Monoclinic CaSnGeO5 from first principles

This crystal was modelled from CaSnSiO5 (C2/c) by replacing Si by Ge.

How was it computed?
We optimised the atoms and lattice with plane-wave PBEsol in VASP, keeping the symmetry. For comparison we relaxed it with the machine-learned potential SevenNet-0.

Computing times, on virtual CPUs of a shared server
Method | k-points | One run
PBEsol (VASP) | 5×5×4 | 2.6 min on 4 CPUs
SevenNet-0 | n/a | under 1 s on 1 CPU
One run is the wall time to compute the 16-atom cell from scratch, at fixed geometry with those k-points, plus any analysis of its bands, orbitals and charges, which differs between methods.

Where are the atoms?
The crystal is monoclinic (C2/c). Its primitive cell in POSCAR format:
CaSnGeO5
1.0
3.3929 -4.5566 0.0024
3.3929 4.5566 0.0024
-2.9033 0 6.6592
O Ge Ca Sn
10 2 2 2
Direct
0.8253 0.4056 0.6181
0.5944 0.1747 0.8819
0.1747 0.5944 0.3819
0.4056 0.8253 0.1181
0.8792 0.7642 0.0746
0.2358 0.1208 0.4254
0.4127 0.5873 0.75
0.5873 0.4127 0.25
0.7642 0.8792 0.5746
0.1208 0.2358 0.9254
0.1809 0.8191 0.25
0.8191 0.1809 0.75
0.1666 0.8334 0.75
0.8334 0.1666 0.25
0.5 0.5 0.5
0.5 0.5 0

Ca has 7 O at 2.24 to 2.71 Å; Sn has 6 O at 1.98 to 2.11 Å; Ge has 4 O at 1.77 Å.

What is known of its stability?
At 0 K, SevenNet-0 finds it unstable against strain.

What does the calculation predict?
Property | PBEsol | SevenNet-0
Band gap (eV) | 2.63 | n/a
Formation energy (eV/atom) | −2.198 | −2.130
Volume per atom (Å³) | 12.87 | 13.37
Harmonic-mean electron mass (m_e) | 0.337 | n/a

In PBEsol the gap is direct; the valence edge is mainly O p.